Relaxed structures: Co2PtCu5

One point defect at a time was put into Co2PtCu5: Pt-on-Co antisite (next to 2 Co, 8 Cu and 2 Pt); Cu vacancy (next to 4 Co, 6 Cu and 2 Pt); C interstitial. The perfect cell has 32 atoms. Its lattice was held, and the atoms relaxed.

Co2PtCu5 (Cmmm), spin-polarized, relaxed in r2SCAN:
{"group": "Cmmm", "cell": {"a": 5.124, "b": 7.341, "c": 5.131}, "sites": [["Co", "2a", 0, 0, 0], ["Co", "2b", 0, 0.5, 0], ["Cu", "2d", 0, 0, 0.5], ["Cu", "8m", 0.25, 0.25, 0.2427], ["Pt", "2c", 0, 0.5, 0.5]]}

Co2PtCu5 (Cmmm), spin-polarized, relaxed in PBEsol:
{"group": "Cmmm", "cell": {"a": 5.048, "b": 7.166, "c": 5.171}, "sites": [["Co", "2a", 0, 0, 0], ["Co", "2b", 0, 0.5, 0], ["Cu", "2d", 0, 0, 0.5], ["Cu", "8m", 0.25, 0.25, 0.2394], ["Pt", "2c", 0, 0.5, 0.5]]}

A neutral Pt-on-Co antisite (next to 2 Co, 8 Cu and 2 Pt) in Co2PtCu5 (Cmmm), 32-atom cell, spin-polarized, relaxed in r2SCAN:
{"group": "Fmmm", "cell": {"a": 10.248, "b": 10.262, "c": 14.681}, "sites": [["Co", "4a", 0, 0, 0], ["Co", "8d", 0.25, 0, 0.25], ["Co", "8g", 0.2441, 0, 0], ["Co", "8i", 0, 0, 0.2529], ["Cu", "8c", 0, 0.25, 0.25], ["Cu", "8e", 0.25, 0.25, 0], ["Cu", "32p", 0.1246, 0.1204, 0.1266], ["Cu", "32p", 0.1265, 0.1245, 0.3749], ["Pt", "4b", 0, 0, 0.5], ["Pt", "8f", 0.25, 0.25, 0.25], ["Pt", "8h", 0, 0.2401, 0]]}

A neutral Pt-on-Co antisite (next to 2 Co, 8 Cu and 2 Pt) in Co2PtCu5 (Cmmm), 32-atom cell, spin-polarized, relaxed in PBEsol:
{"group": "Fmmm", "cell": {"a": 10.096, "b": 10.342, "c": 14.332}, "sites": [["Co", "4a", 0, 0, 0], ["Co", "8d", 0.25, 0, 0.25], ["Co", "8g", 0.2401, 0, 0], ["Co", "8i", 0, 0, 0.2518], ["Cu", "8c", 0, 0.25, 0.25], ["Cu", "8e", 0.25, 0.25, 0], ["Cu", "32p", 0.1243, 0.1191, 0.1268], ["Cu", "32p", 0.1273, 0.1225, 0.3744], ["Pt", "4b", 0, 0, 0.5], ["Pt", "8f", 0.25, 0.25, 0.25], ["Pt", "8h", 0, 0.2424, 0]]}

A neutral Cu vacancy (next to 4 Co, 6 Cu and 2 Pt) in Co2PtCu5 (Cmmm), 32-atom cell, spin-polarized, relaxed in r2SCAN:
31
Lattice="-5.124 0 -5.1311 5.124 0 -5.1311 -5.124 -7.3407 0" pbc="T T T"
Co 0.011 -0.01 -10.24
Cu -3.836 -5.501 -8.985
Cu -1.251 -1.827 -9.035
Cu -2.555 -3.65 -7.687
Pt -2.562 -0.009 -7.693
Cu 0.011 -0.009 -7.703
Cu -6.405 -5.506 -6.398
Cu -3.836 -5.503 -6.352
Cu -1.281 -5.506 -6.429
Cu -1.275 -1.834 -6.399
Cu 1.281 -1.835 -6.375
Cu -3.843 -1.835 -6.316
Co -2.573 -3.66 -5.109
Co -0.001 -3.667 -5.14
Co 2.565 -3.662 -5.128
Co -5.114 -3.649 -5.115
Co -2.572 -0.022 -5.115
Co -0.003 -0.008 -5.128
Co 2.563 -0.004 -5.14
Cu -6.405 -5.506 -3.902
Cu -3.85 -5.51 -3.853
Cu -1.281 -5.506 -3.918
Cu -1.311 -1.844 -3.904
Cu 1.281 -1.835 -3.87
Cu -2.573 -3.661 -2.572
Pt 0 -3.662 -2.562
Pt -5.105 -3.642 -2.59
Pt -2.581 -0.028 -2.59
Cu -0.007 -0.021 -2.556
Cu -1.287 -1.837 -1.268
Cu -3.85 -5.508 -1.221

A neutral Cu vacancy (next to 4 Co, 6 Cu and 2 Pt) in Co2PtCu5 (Cmmm), 32-atom cell, spin-polarized, relaxed in PBEsol:
31
Lattice="-5.0478 0 -5.171 5.0478 0 -5.171 -5.0478 -7.1662 0" pbc="T T T"
Cu -3.785 -5.367 -9.099
Cu -1.221 -1.78 -9.11
Cu -2.519 -3.565 -7.754
Cu 0.007 -0.021 -7.769
Pt -2.522 -0.013 -7.75
Cu -6.31 -5.375 -6.403
Cu -3.786 -5.386 -6.42
Cu -1.262 -5.375 -6.427
Cu -1.265 -1.8 -6.406
Cu 1.262 -1.792 -6.419
Cu -3.786 -1.792 -6.345
Co -5.022 -3.573 -5.156
Co -2.559 -3.577 -5.158
Co 0.001 -3.578 -5.179
Co 2.527 -3.571 -5.171
Co -5.013 -0.006 -5.158
Co -2.55 -0.01 -5.156
Co -0.003 -0.012 -5.171
Co 2.523 -0.005 -5.179
Cu -6.31 -5.375 -3.928
Cu -3.786 -5.382 -3.928
Cu -1.262 -5.375 -3.934
Cu -1.303 -1.803 -3.939
Cu 1.262 -1.792 -3.933
Pt -5.028 -3.551 -2.619
Cu -2.53 -3.562 -2.598
Pt -0.002 -3.57 -2.579
Pt -2.544 -0.032 -2.619
Cu -0.005 -0.018 -2.583
Cu -3.786 -5.364 -1.249
Cu -1.259 -1.783 -1.234

A neutral C interstitial in Co2PtCu5 (Cmmm), 32-atom cell, spin-polarized, relaxed in r2SCAN:
33
Lattice="-5.124 0 -5.1311 5.124 0 -5.1311 -5.124 -7.3407 0" pbc="T T T"
Co -2.612 -3.686 -10.213
Co 0.043 0 -10.181
Cu -3.895 -5.492 -9.015
Cu -1.334 -1.848 -8.944
Pt -5.156 -3.684 -7.671
Cu -2.601 -3.675 -7.663
Pt -0.032 -3.656 -7.671
Cu -0.051 0 -7.664
Pt 2.479 0 -7.733
Pt -2.589 0 -7.648
Cu -3.855 -1.864 -6.369
Cu -6.441 -5.5 -6.331
Cu -3.896 -5.504 -6.347
Cu -1.32 -5.396 -6.317
Cu -1.317 -1.841 -6.331
Cu 1.228 -1.837 -6.347
C 3.805 0 -6.219
Co -5.155 -3.689 -5.093
Co -2.612 -3.655 -5.082
Co -0.031 -3.652 -5.093
Co -2.602 0 -5.128
Co -0.038 0 -5.103
Co 2.457 0 -5.03
Cu -6.442 -5.494 -3.86
Cu -3.882 -5.496 -3.852
Cu -3.895 -1.849 -3.884
Cu -1.318 -1.847 -3.86
Cu 1.242 -1.845 -3.852
Cu -1.334 -5.493 -3.813
Cu 0.004 0 -2.581
Cu -2.601 -3.665 -2.532
Cu -3.855 -5.477 -1.238
Cu -1.32 -1.945 -1.185

A neutral C interstitial in Co2PtCu5 (Cmmm), 32-atom cell, spin-polarized, relaxed in PBEsol:
33
Lattice="-5.0478 0 -5.171 5.0478 0 -5.171 -5.0478 -7.1662 0" pbc="T T T"
Co 0.042 0 -10.273
Cu -3.82 -5.367 -9.084
Cu -1.306 -1.796 -9.051
Pt 2.457 0 -7.779
Pt -5.074 -3.6 -7.734
Cu -2.561 -3.576 -7.73
Pt -0.026 -3.566 -7.734
Pt -2.55 0 -7.71
Cu -0.045 0 -7.727
Cu -6.35 -5.354 -6.382
Cu -3.848 -5.375 -6.366
Cu -1.312 -5.249 -6.364
Cu -3.802 -1.806 -6.38
Cu -1.302 -1.812 -6.382
Cu 1.2 -1.791 -6.366
C 3.75 0 -6.237
Co -2.504 0 -5.163
Co -0.081 0 -5.151
Co -5.068 -3.597 -5.131
Co -2.587 -3.574 -5.121
Co -0.021 -3.569 -5.131
Co 2.461 -3.592 -5.121
Co 2.401 0 -5.074
Cu -6.345 -5.351 -3.919
Cu -3.827 -5.369 -3.887
Cu -1.306 -5.37 -3.88
Cu -3.82 -1.799 -3.913
Cu -1.297 -1.816 -3.919
Cu 1.22 -1.797 -3.887
Cu -2.561 -3.591 -2.559
Cu -0.007 0 -2.601
Cu -3.802 -5.36 -1.209
Cu -1.312 -1.918 -1.193
